Relaxed structures from a DFT study of V on Ga's site in GaAs (F-43m); neutral

They can include metastable forms, forms that only their symmetry keeps from distorting, and reference structures, such as a clean host or a free molecule. Many lattices were held, and may come from another functional.

A supercell with the defect (32 As, 31 Ga and 1 V atoms, net moment 2 μB), relaxed in r2SCAN:
64
Lattice="0 11.3437 0 -11.3437 0 0 0 0 11.3437" pbc="T T T"
Ga -8.502 2.84 0.003
Ga -5.672 5.67 0
Ga 0 5.67 0
Ga -2.841 8.501 0.003
Ga -5.672 11.342 0
V 0.001 11.341 0
As -9.922 1.42 1.422
As -4.254 1.416 1.418
As -7.086 4.256 1.42
As -1.418 4.252 1.418
As -9.926 7.088 1.418
As -4.257 7.084 1.42
As -7.09 9.924 1.418
As -1.422 9.92 1.422
Ga -8.502 0.001 2.842
Ga -11.341 2.84 2.841
Ga -5.67 2.834 2.835
Ga -8.508 5.672 2.835
Ga -2.835 5.669 2.835
Ga -5.673 8.507 2.835
Ga -0.002 8.501 2.841
Ga -2.841 11.34 2.841
As -7.086 1.418 4.258
As -1.418 1.416 4.254
As -9.923 4.256 4.258
As -4.254 4.253 4.254
As -7.09 7.088 4.254
As -1.42 7.084 4.258
As -9.926 9.924 4.254
As -4.257 9.922 4.258
Ga -8.508 2.834 5.674
Ga -2.835 2.834 5.67
Ga -5.672 5.67 5.672
Ga 0 5.67 5.672
Ga -8.508 8.507 5.67
Ga -2.835 8.507 5.674
Ga -5.672 11.342 5.672
Ga 0 11.342 5.672
As -9.926 1.416 7.09
As -4.258 1.418 7.086
As -7.09 4.253 7.09
As -1.42 4.256 7.086
As -9.924 7.084 7.086
As -4.254 7.088 7.09
As -7.086 9.922 7.086
As -1.418 9.924 7.09
Ga -2.841 0.001 8.503
Ga -5.673 2.834 8.508
Ga -0.002 2.839 8.503
Ga -8.508 5.669 8.509
Ga -2.835 5.672 8.508
Ga -11.341 8.501 8.502
Ga -5.67 8.507 8.509
Ga -8.502 11.34 8.502
As -7.09 1.416 9.926
As -1.421 1.419 9.922
As -9.926 4.252 9.926
As -4.257 4.256 9.924
As -7.086 7.084 9.924
As -1.418 7.088 9.926
As -9.921 9.92 9.922
As -4.254 9.924 9.926
Ga -2.841 2.839 11.341
Ga -8.502 8.501 11.341

A supercell with the defect (108 As, 107 Ga and 1 V atoms, net moment 2 μB), relaxed in r2SCAN:
216
Lattice="0 17.0155 0 -17.0155 0 0 0 0 17.0155" pbc="T T T"
Ga -11.344 0 0
Ga -5.671 0 0
V 0 0 0
Ga -14.174 2.842 0.003
Ga -8.508 2.836 0
Ga -5.675 5.675 0.002
Ga 0 5.671 0
Ga -14.179 8.508 0
Ga -8.508 8.508 0
Ga -2.836 8.508 0
Ga -11.34 11.341 0.002
Ga 0 11.345 0
Ga -8.508 14.18 0
Ga -2.842 14.174 0.003
As -15.594 1.422 1.422
As -9.926 1.418 1.418
As -4.254 1.418 1.419
As -12.756 4.259 1.419
As -7.09 4.254 1.419
As -1.419 4.254 1.419
As -15.598 7.09 1.418
As -9.925 7.091 1.419
As -4.254 7.09 1.419
As -12.762 9.925 1.419
As -7.091 9.925 1.419
As -1.418 9.925 1.418
As -15.597 12.761 1.419
As -9.925 12.761 1.419
As -4.259 12.756 1.419
As -12.762 15.597 1.419
As -7.09 15.598 1.418
As -1.422 15.593 1.422
Ga -14.174 0.003 2.842
Ga -8.508 0 2.836
Ga -17.012 2.842 2.842
Ga -11.342 2.836 2.836
Ga -5.672 2.836 2.836
Ga -14.18 5.673 2.836
Ga -8.507 5.672 2.836
Ga -2.836 5.672 2.836
Ga -11.343 8.508 2.836
Ga -5.672 8.508 2.836
Ga 0 8.508 2.836
Ga -14.18 11.344 2.836
Ga -8.508 11.344 2.836
Ga -2.836 11.343 2.836
Ga -11.344 14.18 2.836
Ga -5.673 14.18 2.836
Ga -0.003 14.174 2.842
Ga -2.842 17.013 2.842
As -12.756 1.419 4.259
As -7.09 1.418 4.254
As -1.419 1.418 4.254
As -15.597 4.259 4.259
As -9.926 4.254 4.254
As -4.254 4.254 4.254
As -12.761 7.09 4.254
As -7.09 7.09 4.254
As -1.419 7.09 4.254
As -15.597 9.925 4.254
As -9.926 9.926 4.254
As -4.254 9.925 4.254
As -12.762 12.762 4.254
As -7.09 12.761 4.254
As -1.419 12.756 4.259
As -15.597 15.597 4.254
As -9.925 15.597 4.254
As -4.259 15.596 4.259
Ga -11.34 -0.002 5.675
Ga -5.675 0.002 5.675
Ga 0 0 5.671
Ga -14.18 2.836 5.673
Ga -8.507 2.836 5.672
Ga -2.836 2.836 5.672
Ga -11.343 5.672 5.672
Ga -5.671 5.672 5.671
Ga -0.002 5.675 5.675
Ga -14.179 8.508 5.672
Ga -8.508 8.508 5.672
Ga -2.836 8.508 5.672
Ga -17.014 11.341 5.675
Ga -11.344 11.344 5.671
Ga -5.672 11.344 5.672
Ga -14.18 14.18 5.672
Ga -8.508 14.179 5.672
Ga -2.836 14.18 5.673
As -15.598 1.418 7.09
As -9.925 1.418 7.091
As -4.254 1.418 7.09
As -12.761 4.254 7.09
As -7.09 4.254 7.09
As -1.419 4.254 7.09
As -15.597 7.091 7.091
As -9.926 7.09 7.09
As -4.254 7.09 7.09
As -12.761 9.926 7.09
As -7.09 9.926 7.09
As -1.419 9.925 7.091
As -15.597 12.761 7.09
As -9.926 12.761 7.09
As -4.254 12.761 7.09
As -12.762 15.597 7.09
As -7.091 15.597 7.091
As -1.418 15.598 7.09
Ga -14.179 0 8.508
Ga -8.508 0 8.508
Ga -2.836 0 8.508
Ga -11.343 2.836 8.508
Ga -5.672 2.836 8.507
Ga 0 2.836 8.508
Ga -14.179 5.672 8.508
Ga -8.508 5.672 8.508
Ga -2.836 5.672 8.507
Ga -11.343 8.508 8.508
Ga -5.672 8.508 8.508
Ga 0 8.508 8.508
Ga -14.179 11.344 8.507
Ga -8.508 11.344 8.508
Ga -2.836 11.344 8.508
Ga -11.343 14.179 8.507
Ga -5.672 14.179 8.508
Ga 0 14.18 8.508
As -12.762 1.418 9.925
As -7.091 1.418 9.925
As -1.418 1.418 9.926
As -15.597 4.254 9.925
As -9.926 4.254 9.926
As -4.254 4.254 9.926
As -12.761 7.09 9.926
As -7.09 7.09 9.926
As -1.419 7.091 9.925
As -15.597 9.925 9.925
As -9.926 9.926 9.926
As -4.254 9.926 9.926
As -12.761 12.761 9.926
As -7.09 12.761 9.926
As -1.419 12.761 9.925
As -15.598 15.598 9.926
As -9.925 15.597 9.925
As -4.254 15.597 9.925
Ga -11.34 0.002 11.34
Ga -5.675 -0.002 11.34
Ga 0 0 11.344
Ga -14.18 2.836 11.344
Ga -8.508 2.836 11.343
Ga -2.836 2.836 11.342
Ga -17.014 5.675 11.34
Ga -11.344 5.672 11.344
Ga -5.672 5.672 11.343
Ga -14.179 8.508 11.343
Ga -8.508 8.508 11.343
Ga -2.836 8.508 11.343
Ga -11.343 11.344 11.343
Ga -5.671 11.344 11.344
Ga -0.002 11.341 11.34
Ga -14.18 14.18 11.342
Ga -8.507 14.179 11.343
Ga -2.836 14.18 11.344
As -15.597 1.418 12.762
As -9.925 1.418 12.762
As -4.259 1.419 12.756
As -12.762 4.254 12.762
As -7.09 4.254 12.761
As -1.419 4.259 12.756
As -15.597 7.09 12.762
As -9.926 7.09 12.761
As -4.254 7.09 12.761
As -12.761 9.925 12.761
As -7.09 9.926 12.761
As -1.419 9.925 12.762
As -15.597 12.756 12.756
As -9.926 12.761 12.761
As -4.254 12.762 12.762
As -12.756 15.596 12.756
As -7.09 15.597 12.762
As -1.419 15.597 12.762
Ga -8.508 0 14.179
Ga -2.842 0.003 14.174
Ga -11.344 2.836 14.18
Ga -5.673 2.836 14.18
Ga -0.003 2.842 14.174
Ga -14.18 5.672 14.18
Ga -8.508 5.672 14.179
Ga -2.836 5.673 14.18
Ga -11.343 8.508 14.179
Ga -5.672 8.508 14.179
Ga 0 8.508 14.179
Ga -14.18 11.343 14.18
Ga -8.507 11.344 14.179
Ga -2.836 11.344 14.18
Ga -17.012 14.174 14.174
Ga -11.342 14.18 14.18
Ga -5.672 14.18 14.18
Ga -14.174 17.013 14.174
As -12.762 1.418 15.597
As -7.09 1.418 15.598
As -1.422 1.422 15.594
As -15.597 4.254 15.597
As -9.925 4.254 15.597
As -4.259 4.259 15.597
As -12.762 7.09 15.597
As -7.091 7.091 15.597
As -1.418 7.09 15.598
As -15.598 9.925 15.598
As -9.925 9.925 15.597
As -4.254 9.925 15.597
As -12.756 12.756 15.597
As -7.09 12.761 15.597
As -1.419 12.761 15.597
As -15.594 15.593 15.594
As -9.926 15.598 15.598
As -4.254 15.597 15.597
Ga -2.842 2.842 17.012
Ga -11.34 5.675 17.014
Ga -5.675 11.341 17.014
Ga -14.174 14.174 17.012

A supercell with the defect (32 As, 31 Ga and 1 V atoms, net moment 2 μB), relaxed in HSE06 with r2SCAN's correction to the forces for the k-mesh:
64
Lattice="0 11.3332 0 -11.3332 0 0 0 0 11.3332" pbc="T T T"
Ga -5.667 0 0
Ga -8.493 2.84 0.002
Ga -5.667 5.666 -0.001
Ga -0.001 5.666 0.001
Ga -2.841 8.492 0.003
V -0.002 11.331 0.002
As -9.905 1.428 1.426
As -4.249 1.416 1.416
As -1.416 4.25 1.416
As -7.078 4.255 1.418
As -9.917 7.084 1.417
As -4.255 7.079 1.418
As -7.083 9.917 1.416
As -1.429 9.904 1.429
Ga -8.494 0.002 2.84
Ga -11.331 2.839 2.84
Ga -5.665 2.833 2.833
Ga -8.5 5.668 2.833
Ga -2.833 5.665 2.833
Ga -5.669 8.5 2.833
Ga -0.003 8.492 2.841
Ga -2.841 11.33 2.841
As -1.416 1.416 4.249
As -4.25 4.25 4.25
As -7.083 7.083 4.25
As -9.917 9.917 4.249
As -7.079 1.419 4.253
As -9.914 4.254 4.253
As -1.418 7.079 4.255
As -4.254 9.915 4.254
Ga -5.667 0 5.667
Ga -0.001 0 5.667
Ga -8.501 2.833 5.668
Ga -2.833 2.833 5.665
Ga -5.667 5.666 5.667
Ga 0.001 5.666 5.667
Ga -8.501 8.501 5.665
Ga -2.833 8.5 5.669
As -9.916 1.417 7.083
As -4.253 1.419 7.079
As -7.083 4.25 7.083
As -1.418 4.255 7.079
As -9.914 7.08 7.079
As -4.25 7.083 7.083
As -7.078 9.916 7.078
As -1.417 9.917 7.083
Ga -2.84 0.002 8.494
Ga -5.668 2.833 8.501
Ga -0.002 2.84 8.493
Ga -8.501 5.665 8.501
Ga -2.833 5.668 8.5
Ga -11.332 8.493 8.494
Ga -5.665 8.501 8.501
Ga -8.493 11.332 8.493
As -7.083 1.417 9.916
As -1.425 1.428 9.905
As -9.916 4.251 9.916
As -4.253 4.254 9.914
As -7.079 7.08 9.914
As -1.417 7.084 9.917
As -9.905 9.908 9.905
As -4.249 9.917 9.917
Ga -2.84 2.839 11.331
Ga -8.494 8.493 11.332

A supercell with the defect (32 As, 31 Ga and 1 V atoms, net moment 2 μB), relaxed in PBEsol with r2SCAN's correction to the forces for the k-mesh:
64
Lattice="0 11.3667 0 -11.3667 0 0 0 0 11.3667" pbc="T T T"
Ga -5.683 0.001 -0.001
Ga -8.525 2.842 0.004
Ga -5.684 5.682 0.002
Ga 0.001 5.684 -0.001
Ga -2.843 8.524 0
V -0.002 11.364 0.002
As -9.962 1.404 1.404
As -4.261 1.422 1.419
As -7.103 4.263 1.424
As -1.419 4.263 1.419
As -9.945 7.105 1.419
As -4.263 7.104 1.422
As -7.103 9.948 1.419
As -1.404 9.962 1.405
Ga -8.524 0.002 2.841
Ga -2.843 0 2.843
Ga -11.364 2.842 2.841
Ga -5.682 2.839 2.842
Ga -8.527 5.685 2.842
Ga -2.841 5.681 2.841
Ga -5.686 8.526 2.841
Ga 0 8.524 2.843
As -7.102 1.422 4.265
As -1.419 1.422 4.261
As -9.944 4.264 4.264
As -4.262 4.263 4.262
As -7.104 7.105 4.262
As -1.422 7.104 4.263
As -9.945 9.947 4.261
As -4.263 9.945 4.263
Ga 0.001 0.001 5.683
Ga -8.526 2.84 5.686
Ga -2.842 2.839 5.682
Ga -5.684 5.683 5.684
Ga -0.002 5.682 5.684
Ga -8.528 8.525 5.682
Ga -2.841 8.526 5.686
Ga -5.684 11.365 5.684
As -9.946 1.421 7.105
As -4.265 1.422 7.102
As -7.104 4.263 7.104
As -1.424 4.263 7.103
As -9.945 7.102 7.103
As -4.262 7.104 7.104
As -7.103 9.943 7.103
As -1.419 9.948 7.103
Ga -2.841 0.002 8.524
Ga -5.686 2.84 8.526
Ga -0.004 2.842 8.525
Ga -8.527 5.681 8.527
Ga -2.842 5.685 8.527
Ga -11.365 8.526 8.524
Ga -5.682 8.525 8.528
Ga -8.525 11.363 8.524
As -7.105 1.421 9.946
As -9.946 4.262 9.946
As -4.264 4.264 9.944
As -7.102 7.102 9.945
As -1.419 7.105 9.945
As -4.261 9.948 9.945
As -1.403 1.403 9.963
As -9.962 9.963 9.962
Ga -2.841 2.842 11.364
Ga -8.524 8.526 11.364
